Magnetic moments of LiCoGaF6 (P321)

The starting structure is that of LiMgAlF6 (P321), with Mg replaced by Co, and Al replaced by Ga.

VASP relaxed the atoms and the lattice in PBE+U, with PBE PAW potentials (Li_sv, F, Co, Ga_d), a 520 eV cutoff, Gaussian smearing of 0.05 eV, U = 3.32 eV on Co d and 3×3×5 k-points along the computed cell's own vectors. r2SCAN was run once at that geometry, with no U, from the same starting spins. The spins are collinear and spin–orbit coupling is left out, so no moment has an orbital part. An atom's moment is the part within a sphere round it, so the atoms' moments needn't add up to the cell's. In a test, such moments on V to Ni lay typically 0.2 to 0.4 μB from measured ordered moments. In a test, a search of spin orders like the one below ended with antiparallel spins for three in four known antiferromagnets, and with parallel ones for seven in eight ferromagnets.

Computing times, on virtual CPUs of a shared Intel Xeon server
Method | k-points | Work | Runs | Total CPU time
PBE+U (VASP) | 3×3×5 | 1 cell of 27 atoms, relaxed | 3 | 4.9 h
r2SCAN (VASP) | 3×3×5 | 1 cell of 27 atoms, fixed geometry | 1 | 1.7 h
A total includes any relaxation, mostly from another method's geometry, and further runs for band edges, spin states, other properties or references, whose cells and meshes can differ.

The PBE+U formation energy is against the pure elements, each relaxed by the same method but with no U on Co. It includes the fitted corrections of Wang et al. (2021) that the Materials Project uses: −0.462 eV for each F and −1.638 eV for each Co. In a test on known compounds, such values lay typically 0.05 eV per atom from measured enthalpies, and over 0.18 in one case of ten. It doesn't show whether the crystal is stable against other compounds.

Net spin moment of the 27-atom cell: PBE+U gives 9.00 μB, r2SCAN gives 9.01 μB
Formation energy: PBE+U gives −2.823 eV/atom
Volume: PBE+U gives 11.24 Å³ per atom

In PBE+U the state given has parallel spins, and a gap at the computed k-points. Its spins started with sizes of 4 μB on Co. The crystal was first relaxed from a start with parallel spins, and one other pattern of signs was then tried at that geometry. The first state is the one given. The other had antiparallel spins that don't cancel, with a net moment of 3.00 μB for this cell, and lay within 1 meV per atom of Co of it, above or below. So small a difference leaves the true order open. The relaxation kept the symmetry of the atoms and their starting spins. Any distortions of under 0.02 Å were then averaged out.

The crystal is trigonal (P321). Its 27-atom cell in extended XYZ format, in Å:
27
Lattice="8.7005 0 0 -4.3502 7.5348 0 0 0 4.6291" pbc="T T T"
Li 1.313 2.274 2.315
Li -3.037 5.261 2.315
Li 6.074 0 2.315
F -0.07 1.618 1.042
F -2.914 6.786 1.042
F 2.984 6.665 1.042
F 4.28 5.917 3.587
F 7.334 0.87 3.587
F 1.436 0.749 3.587
F 0.148 6.625 1.204
F 1.313 4.094 1.204
F -1.461 4.35 1.204
F 4.498 0.91 3.425
F 2.889 3.184 3.425
F 5.664 3.441 3.425
F -0.09 3.417 3.341
F -1.347 5.904 3.341
F 1.436 5.749 3.341
F 4.261 4.118 1.288
F 5.786 1.786 1.288
F 3.004 1.631 1.288
Co 2.804 4.857 0
Co -1.546 2.678 0
Co 3.093 0 0
Ga 0 0 0
Ga 0 5.023 2.273
Ga 4.35 2.512 2.356

Spin moments in μB, in the same order of atoms:
PBE+U: 0.00 0.00 0.00 0.02 0.02 0.02 0.02 0.02 0.02 0.02 0.02 0.02 0.02 0.02 0.02 0.02 0.02 0.02 0.02 0.02 0.02 2.81 2.81 2.81 0.00 0.01 0.01
r2SCAN: 0.00 0.00 0.00 0.03 0.03 0.03 0.03 0.03 0.03 0.03 0.03 0.03 0.03 0.03 0.03 0.03 0.03 0.03 0.03 0.03 0.03 2.78 2.78 2.78 0.00 0.01 0.01